Relaxed structures: Pd3Te2

In Pd3Te2, a fraction x of the Te atoms was replaced by Se. Every composition used one cell of 10 atoms with 4 of these sites, and the atoms and the lattice relaxed.

Pd3Te2 (R32), relaxed in optB88-vdW (VASP):
{"group": "R32", "cell": {"a": 6.854, "c": 8.082}, "sites": [["Pd", "9d", 0, 0.2443, 0], ["Te", "6c", 0, 0, 0.2651]]}

Pd3Te2 (R32), relaxed in TM (VASP):
{"group": "R32", "cell": {"a": 6.743, "c": 7.915}, "sites": [["Pd", "9d", 0, 0.243, 0], ["Te", "6c", 0, 0, 0.2678]]}

Pd3Te2 (R32), relaxed in r2SCAN+SOC (our DFT code):
{"group": "R32", "cell": {"a": 6.8, "c": 8.061}, "sites": [["Pd", "9d", 0, 0.245, 0], ["Te", "6c", 0, 0, 0.2615]]}

Pd3Te2 (R32), relaxed in vdW-DF (SIESTA):
{"group": "R32", "cell": {"a": 7.058, "c": 8.298}, "sites": [["Pd", "9d", 0, 0.2437, 0], ["Te", "6c", 0, 0, 0.265]]}

Pd6Te3Se (R3), relaxed in PBEsol (our DFT code):
{"group": "R3", "cell": {"a": 6.656, "c": 15.765}, "sites": [["Pd", "9b", 0.0901, 0.6788, 0.1676], ["Pd", "9b", 0.0914, 0.6671, 0.6682], ["Se", "3a", 0, 0, 0.1272], ["Te", "3a", 0, 0, 0.3675], ["Te", "3a", 0, 0, 0.6324], ["Te", "3a", 0, 0, 0.8656]]}

Pd6Te3Se (R3), relaxed in TM (VASP):
{"group": "R3", "cell": {"a": 6.67, "c": 15.71}, "sites": [["Pd", "9b", 0.0919, 0.6781, 0.1676], ["Pd", "9b", 0.0926, 0.6675, 0.6681], ["Se", "3a", 0, 0, 0.1286], ["Te", "3a", 0, 0, 0.3659], ["Te", "3a", 0, 0, 0.6338], ["Te", "3a", 0, 0, 0.8645]]}

Pd3TeSe (R3), relaxed in r2SCAN (our DFT code):
{"group": "R3", "cell": {"a": 6.64, "c": 7.911}, "sites": [["Pd", "9b", 0.0925, 0.4137, 0.6619], ["Se", "3a", 0, 0, 0.7484], ["Te", "3a", 0, 0, 0.2658]]}

Pd3TeSe (R3), relaxed in PBEsol (our DFT code):
{"group": "R3", "cell": {"a": 6.573, "c": 7.809}, "sites": [["Pd", "9b", 0.0935, 0.4134, 0.6618], ["Se", "3a", 0, 0, 0.7453], ["Te", "3a", 0, 0, 0.2694]]}

Pd3TeSe (R3), relaxed in optB88-vdW (VASP):
{"group": "R3", "cell": {"a": 6.697, "c": 7.936}, "sites": [["Pd", "9b", 0.0934, 0.4145, 0.662], ["Se", "3a", 0, 0, 0.7443], ["Te", "3a", 0, 0, 0.2698]]}

Pd3TeSe (R3), relaxed in TM (VASP):
{"group": "R3", "cell": {"a": 6.594, "c": 7.778}, "sites": [["Pd", "9b", 0.095, 0.4153, 0.6617], ["Se", "3a", 0, 0, 0.7425], ["Te", "3a", 0, 0, 0.2723]]}

Pd3TeSe (R3), relaxed in r2SCAN+SOC (our DFT code):
{"group": "R3", "cell": {"a": 6.642, "c": 7.906}, "sites": [["Pd", "9b", 0.0926, 0.4138, 0.6619], ["Se", "3a", 0, 0, 0.7481], ["Te", "3a", 0, 0, 0.2662]]}

Pd3TeSe (R3), relaxed in HSE06 (our DFT code):
{"group": "R3", "cell": {"a": 6.623, "c": 7.898}, "sites": [["Pd", "9b", 0.0918, 0.4127, 0.6617], ["Se", "3a", 0, 0, 0.753], ["Te", "3a", 0, 0, 0.2618]]}

Pd3TeSe (R3), relaxed in vdW-DF (SIESTA):
{"group": "R3", "cell": {"a": 6.896, "c": 8.142}, "sites": [["Pd", "9b", 0.0942, 0.4153, 0.6618], ["Se", "3a", 0, 0, 0.7446], ["Te", "3a", 0, 0, 0.2698]]}

Pd6TeSe3 (R3), relaxed in PBEsol (our DFT code):
{"group": "R3", "cell": {"a": 6.487, "c": 15.574}, "sites": [["Pd", "9b", 0.0005, 0.7483, 0.0013], ["Pd", "9b", 0.0954, 0.6813, 0.1679], ["Se", "3a", 0, 0, 0.1261], ["Se", "3a", 0, 0, 0.3719], ["Se", "3a", 0, 0, 0.6286], ["Te", "3a", 0, 0, 0.866]]}

Pd6TeSe3 (R3), relaxed in TM (VASP):
{"group": "R3", "cell": {"a": 6.515, "c": 15.507}, "sites": [["Pd", "9b", 0.0003, 0.7508, 0.0012], ["Pd", "9b", 0.0966, 0.6808, 0.168], ["Se", "3a", 0, 0, 0.1278], ["Se", "3a", 0, 0, 0.3703], ["Se", "3a", 0, 0, 0.63], ["Te", "3a", 0, 0, 0.8643]]}

Pd3Se2 (R32), relaxed in TM (VASP):
{"group": "R32", "cell": {"a": 6.43, "c": 7.722}, "sites": [["Pd", "9d", 0, 0.2481, 0], ["Se", "6c", 0, 0, 0.2589]]}

Pd3Se2 (R32), relaxed in r2SCAN+SOC (our DFT code):
{"group": "R32", "cell": {"a": 6.46, "c": 7.846}, "sites": [["Pd", "9d", 0, 0.2503, 0], ["Se", "6c", 0, 0, 0.2532]]}

Pd3Se2 (R32), relaxed in vdW-DF (SIESTA):
{"group": "R32", "cell": {"a": 6.725, "c": 8.056}, "sites": [["Pd", "9d", 0, 0.2476, 0], ["Se", "6c", 0, 0, 0.2586]]}
